Relaxed structures: Mo2Mn3Co

In Mo2Mn3Co, a fraction x of the Mn atoms was replaced by V. Every composition used one cell of 6 atoms with 3 of these sites, and the atoms and the lattice relaxed.

Mo2Mn3Co (R-3m), relaxed in PBEsol (our DFT code):
{"group": "R-3m", "cell": {"a": 4.595, "c": 11.676}, "sites": [["Co", "3a", 0, 0, 0], ["Mn", "9d", 0, 0.5, 0.5], ["Mo", "6c", 0, 0, 0.3753]]}

Mo2Mn3Co (R-3m), relaxed in SG4 (VASP):
{"group": "R-3m", "cell": {"a": 4.6, "c": 11.681}, "sites": [["Co", "3a", 0, 0, 0], ["Mn", "9d", 0, 0.5, 0.5], ["Mo", "6c", 0, 0, 0.3752]]}

Mo2Mn3Co (R-3m), relaxed in WC (Quantum ESPRESSO):
{"group": "R-3m", "cell": {"a": 4.602, "c": 11.697}, "sites": [["Co", "3a", 0, 0, 0], ["Mn", "9d", 0, 0.5, 0.5], ["Mo", "6c", 0, 0, 0.3753]]}

Mo2Mn3Co (R-3m), relaxed in r2SCAN+rVV10 (our DFT code):
{"group": "R-3m", "cell": {"a": 4.595, "c": 11.74}, "sites": [["Co", "3a", 0, 0, 0], ["Mn", "9d", 0, 0.5, 0.5], ["Mo", "6c", 0, 0, 0.3759]]}

Mo2Mn3Co (R-3m), relaxed in HSE06 (our DFT code):
{"group": "R-3m", "cell": {"a": 4.538, "c": 11.901}, "sites": [["Co", "3a", 0, 0, 0], ["Mn", "9d", 0, 0.5, 0.5], ["Mo", "6c", 0, 0, 0.379]]}

Mo2Mn3Co (R-3m), relaxed in AM05 (SIESTA):
{"group": "R-3m", "cell": {"a": 4.6, "c": 11.665}, "sites": [["Co", "3a", 0, 0, 0], ["Mn", "9d", 0, 0.5, 0.5], ["Mo", "6c", 0, 0, 0.3751]]}

Mo2Mn2VCo (C2/m), relaxed in PBEsol (our DFT code):
{"group": "C2/m", "cell": {"a": 7.979, "b": 4.664, "c": 4.718, "beta": 122.91}, "sites": [["Co", "2a", 0, 0, 0], ["Mn", "4f", 0.25, 0.25, 0.5], ["Mo", "4i", 0.1247, 0.5, 0.8729], ["V", "2c", 0, 0, 0.5]]}

Mo2Mn2VCo (C2/m), relaxed in SG4 (VASP):
{"group": "C2/m", "cell": {"a": 7.991, "b": 4.669, "c": 4.72, "beta": 122.93}, "sites": [["Co", "2a", 0, 0, 0], ["Mn", "4f", 0.25, 0.25, 0.5], ["Mo", "4i", 0.1247, 0.5, 0.873], ["V", "2c", 0, 0, 0.5]]}

Mo2Mn2VCo (C2/m), relaxed in WC (Quantum ESPRESSO):
{"group": "C2/m", "cell": {"a": 7.994, "b": 4.668, "c": 4.724, "beta": 122.9}, "sites": [["Co", "2a", 0, 0, 0], ["Mn", "4f", 0.25, 0.25, 0.5], ["Mo", "4i", 0.1247, 0.5, 0.8733], ["V", "2c", 0, 0, 0.5]]}

Mo2Mn2VCo (C2/m), relaxed in r2SCAN+rVV10 (our DFT code):
{"group": "C2/m", "cell": {"a": 7.986, "b": 4.669, "c": 4.726, "beta": 122.61}, "sites": [["Co", "2a", 0, 0, 0], ["Mn", "4f", 0.25, 0.25, 0.5], ["Mo", "4i", 0.1245, 0.5, 0.8713], ["V", "2c", 0, 0, 0.5]]}

Mo2Mn2VCo (C2/m), relaxed in HSE06 (our DFT code):
{"group": "C2/m", "cell": {"a": 7.883, "b": 4.652, "c": 4.702, "beta": 121.45}, "sites": [["Co", "2a", 0, 0, 0], ["Mn", "4f", 0.25, 0.25, 0.5], ["Mo", "4i", 0.1233, 0.5, 0.8639], ["V", "2c", 0, 0, 0.5]]}

Mo2Mn2VCo (C2/m), relaxed in AM05 (SIESTA):
{"group": "C2/m", "cell": {"a": 7.999, "b": 4.669, "c": 4.716, "beta": 123.07}, "sites": [["Co", "2a", 0, 0, 0], ["Mn", "4f", 0.25, 0.25, 0.5], ["Mo", "4i", 0.1248, 0.5, 0.8743], ["V", "2c", 0, 0, 0.5]]}

Mo2MnV2Co (C2/m), relaxed in PBEsol (our DFT code):
{"group": "C2/m", "cell": {"a": 8.086, "b": 4.734, "c": 4.906, "beta": 125.49}, "sites": [["Co", "2a", 0, 0, 0], ["Mn", "2c", 0, 0, 0.5], ["Mo", "4i", 0.1244, 0.5, 0.8791], ["V", "4f", 0.25, 0.25, 0.5]]}

Mo2V3Co (R-3m), relaxed in PBEsol (our DFT code):
{"group": "R-3m", "cell": {"a": 4.781, "c": 12.031}, "sites": [["Co", "3a", 0, 0, 0], ["Mo", "6c", 0, 0, 0.3705], ["V", "9d", 0, 0.5, 0.5]]}

Mo2V3Co (R-3m), relaxed in SG4 (VASP):
{"group": "R-3m", "cell": {"a": 4.792, "c": 12.022}, "sites": [["Co", "3a", 0, 0, 0], ["Mo", "6c", 0, 0, 0.3705], ["V", "9d", 0, 0.5, 0.5]]}

Mo2V3Co (R-3m), relaxed in WC (Quantum ESPRESSO):
{"group": "R-3m", "cell": {"a": 4.787, "c": 12.043}, "sites": [["Co", "3a", 0, 0, 0], ["Mo", "6c", 0, 0, 0.3706], ["V", "9d", 0, 0.5, 0.5]]}

Mo2V3Co (R-3m), relaxed in r2SCAN+rVV10 (our DFT code):
{"group": "R-3m", "cell": {"a": 4.805, "c": 12.038}, "sites": [["Co", "3a", 0, 0, 0], ["Mo", "6c", 0, 0, 0.3707], ["V", "9d", 0, 0.5, 0.5]]}

Mo2V3Co (R-3m), relaxed in AM05 (SIESTA):
{"group": "R-3m", "cell": {"a": 4.796, "c": 11.994}, "sites": [["Co", "3a", 0, 0, 0], ["Mo", "6c", 0, 0, 0.3707], ["V", "9d", 0, 0.5, 0.5]]}
